Relaxed structures: Ti3Sn

In Ti3Sn, one Sn atom in 6 was replaced by Na or Ir. All runs used one cell of 24 atoms, in which the atoms and the lattice relaxed.

Ti3Sn (P63/mmc), relaxed in HSE12:
{"group": "P6_3/mmc", "cell": {"a": 5.849, "c": 4.734}, "sites": [["Sn", "2c", "1/3", "2/3", 0.25], ["Ti", "6h", 0.1656, 0.3313, 0.75]]}

Na substituting for Sn in Ti3Sn (P63/mmc), 1 in 6, relaxed in r2SCAN:
{"group": "R32", "cell": {"a": 10.24, "c": 14.249}, "sites": [["Na", "3b", 0, 0, 0.5], ["Sn", "6c", 0, 0, 0.1677], ["Sn", "9d", 0, 0.3353, 0], ["Ti", "9d", 0, 0.8327, 0], ["Ti", "9e", 0, 0.5034, 0.5], ["Ti", "18f", 0.0019, 0.8292, 0.6674], ["Ti", "18f", 0.007, 0.504, 0.8332]]}

Na substituting for Sn in Ti3Sn (P63/mmc), 1 in 6, relaxed in PBEsol:
{"group": "R32", "cell": {"a": 10.144, "c": 14.122}, "sites": [["Na", "3b", 0, 0, 0.5], ["Sn", "6c", 0, 0, 0.1676], ["Sn", "9d", 0, 0.3351, 0], ["Ti", "9d", 0, 0.8321, 0], ["Ti", "9e", 0, 0.5037, 0.5], ["Ti", "18f", 0.0016, 0.8278, 0.6678], ["Ti", "18f", 0.0069, 0.5046, 0.8332]]}

Na substituting for Sn in Ti3Sn (P63/mmc), 1 in 6, relaxed in r2SCAN+SOC:
{"group": "R32", "cell": {"a": 10.237, "c": 14.245}, "sites": [["Na", "3b", 0, 0, 0.5], ["Sn", "6c", 0, 0, 0.1676], ["Sn", "9d", 0, 0.3352, 0], ["Ti", "9d", 0, 0.8327, 0], ["Ti", "9e", 0, 0.5031, 0.5], ["Ti", "18f", 0.0019, 0.8294, 0.6674], ["Ti", "18f", 0.0069, 0.5039, 0.8333]]}

Na substituting for Sn in Ti3Sn (P63/mmc), 1 in 6, relaxed in HSE06:
{"group": "R32", "cell": {"a": 10.197, "c": 14.205}, "sites": [["Na", "3b", 0, 0, 0.5], ["Sn", "6c", 0, 0, 0.1677], ["Sn", "9d", 0, 0.3357, 0], ["Ti", "9d", 0, 0.8331, 0], ["Ti", "9e", 0, 0.5029, 0.5], ["Ti", "18f", 0.0024, 0.8309, 0.6671], ["Ti", "18f", 0.0074, 0.5033, 0.8332]]}

Na substituting for Sn in Ti3Sn (P63/mmc), 1 in 6, relaxed in HSE12:
{"group": "R32", "cell": {"a": 10.175, "c": 14.195}, "sites": [["Na", "3b", 0, 0, 0.5], ["Sn", "6c", 0, 0, 0.1675], ["Sn", "9d", 0, 0.3357, 0], ["Ti", "9d", 0, 0.8331, 0], ["Ti", "9e", 0, 0.5025, 0.5], ["Ti", "18f", 0.0025, 0.8319, 0.6671], ["Ti", "18f", 0.0073, 0.5029, 0.8333]]}

Ir substituting for Sn in Ti3Sn (P63/mmc), 1 in 6, relaxed in r2SCAN:
{"group": "R32", "cell": {"a": 10.066, "c": 14.356}, "sites": [["Ir", "3b", 0, 0, 0.5], ["Sn", "6c", 0, 0, 0.1637], ["Sn", "9d", 0, 0.3322, 0], ["Ti", "9d", 0, 0.8258, 0], ["Ti", "9e", 0, 0.4999, 0.5], ["Ti", "18f", 0.0014, 0.8383, 0.3336], ["Ti", "18f", 0.0114, 0.5061, 0.1666]]}

Ir substituting for Sn in Ti3Sn (P63/mmc), 1 in 6, relaxed in PBEsol:
{"group": "R32", "cell": {"a": 9.973, "c": 14.231}, "sites": [["Ir", "3b", 0, 0, 0.5], ["Sn", "6c", 0, 0, 0.1632], ["Sn", "9d", 0, 0.3323, 0], ["Ti", "9d", 0, 0.8243, 0], ["Ti", "9e", 0, 0.5009, 0.5], ["Ti", "18f", 0.0012, 0.8378, 0.3336], ["Ti", "18f", 0.0106, 0.5062, 0.1665]]}

Ir substituting for Sn in Ti3Sn (P63/mmc), 1 in 6, relaxed in r2SCAN+SOC:
{"group": "R32", "cell": {"a": 10.066, "c": 14.353}, "sites": [["Ir", "3b", 0, 0, 0.5], ["Sn", "6c", 0, 0, 0.1639], ["Sn", "9d", 0, 0.3323, 0], ["Ti", "9d", 0, 0.8263, 0], ["Ti", "9e", 0, 0.5, 0.5], ["Ti", "18f", 0.0014, 0.8382, 0.3338], ["Ti", "18f", 0.0114, 0.5059, 0.1666]]}

Ir substituting for Sn in Ti3Sn (P63/mmc), 1 in 6, relaxed in HSE06:
{"group": "R32", "cell": {"a": 10.024, "c": 14.34}, "sites": [["Ir", "3b", 0, 0, 0.5], ["Sn", "6c", 0, 0, 0.164], ["Sn", "9d", 0, 0.3327, 0], ["Ti", "9d", 0, 0.8275, 0], ["Ti", "9e", 0, 0.498, 0.5], ["Ti", "18f", 0.001, 0.8389, 0.3335], ["Ti", "18f", 0.0122, 0.5057, 0.1667]]}

Ir substituting for Sn in Ti3Sn (P63/mmc), 1 in 6, relaxed in HSE12:
{"group": "R32", "cell": {"a": 10.006, "c": 14.334}, "sites": [["Ir", "3b", 0, 0, 0.5], ["Sn", "6c", 0, 0, 0.1644], ["Sn", "9d", 0, 0.333, 0], ["Ti", "9d", 0, 0.8287, 0], ["Ti", "9e", 0, 0.4972, 0.5], ["Ti", "18f", 0.001, 0.839, 0.3335], ["Ti", "18f", 0.0123, 0.5054, 0.1668]]}
